Crystal record: TeSeF (P-1)

The starting structure is a calculated one from the Alexandria database (agm001016529).

Method
Structure relaxed by rVV10 in our DFT code. Relaxed separately: the machine-learned potential SevenNet-0+D3(BJ) and SCAN+rVV10 (VASP).

Computing times, on virtual CPUs of a shared AMD EPYC server
Method | k-points | One run
rVV10 (our DFT code) | 8×5×4 | 45 s on 1 CPU
SCAN+rVV10 (VASP) | 8×5×4 | not given
HSE06+D3(BJ) (our DFT code) | 4×3×2 | 42 s on 1 CPU
HSE06+D3(BJ) (VASP) | 4×3×2 | not given
SevenNet-0+D3(BJ) | n/a | under 1 s on 1 CPU
One run is the wall time to compute the 6-atom cell from scratch, at fixed geometry with those k-points, plus any analysis of its bands, orbitals and charges, which differs between methods. Semilocal runs correct the energies, forces and stresses of HSE06+D3(BJ) (our DFT code) and HSE06+D3(BJ) (VASP) for a coarse k-mesh, and a single run's time leaves them out.

SCAN+rVV10 is the meta-GGA SCAN with nonlocal correlation for dispersion forces. The geometry comes from the rVV10 functional, which tends to make lattice constants too large, by up to about 3%.

Structure
data_TeSeF
_symmetry_space_group_name_H-M 'P-1'
_symmetry_Int_Tables_number 2
_cell_length_a 3.747
_cell_length_b 6.056
_cell_length_c 6.861
_cell_angle_alpha 111.21
_cell_angle_beta 90.24
_cell_angle_gamma 107.91
loop_
_atom_site_label
_atom_site_fract_x
_atom_site_fract_y
_atom_site_fract_z
F1 0.5327 0.0827 0.7402
Se1 0.745 0.4871 0.2317
Te1 0.084 0.1711 0.2578

Te has 2 F at 2.35 to 2.41 and 2 Se at 2.66 to 2.68 Å.

Properties
Property | rVV10 | SevenNet-0+D3(BJ) | SCAN+rVV10
Formation energy (eV/atom) | −0.834 | −0.783 | −0.848
Volume per atom (Å³) | 22.82 | 21.28 | 21.76
Bulk modulus (GPa) | 31 | 23 | n/a
Shear modulus (GPa) | 14 | 9 | n/a
Highest TO phonon at Γ (cm⁻¹) | 239 | 289 | n/a

It has no band gap in rVV10. r2SCAN+D3(BJ) in our DFT code has no result, as its relaxation didn't settle in 14 steps. The hybrid HISS in our DFT code has no result, as its electronic state failed the program's own checks.

Stability
At 0 K, rVV10 finds no imaginary vibration at the zone centre.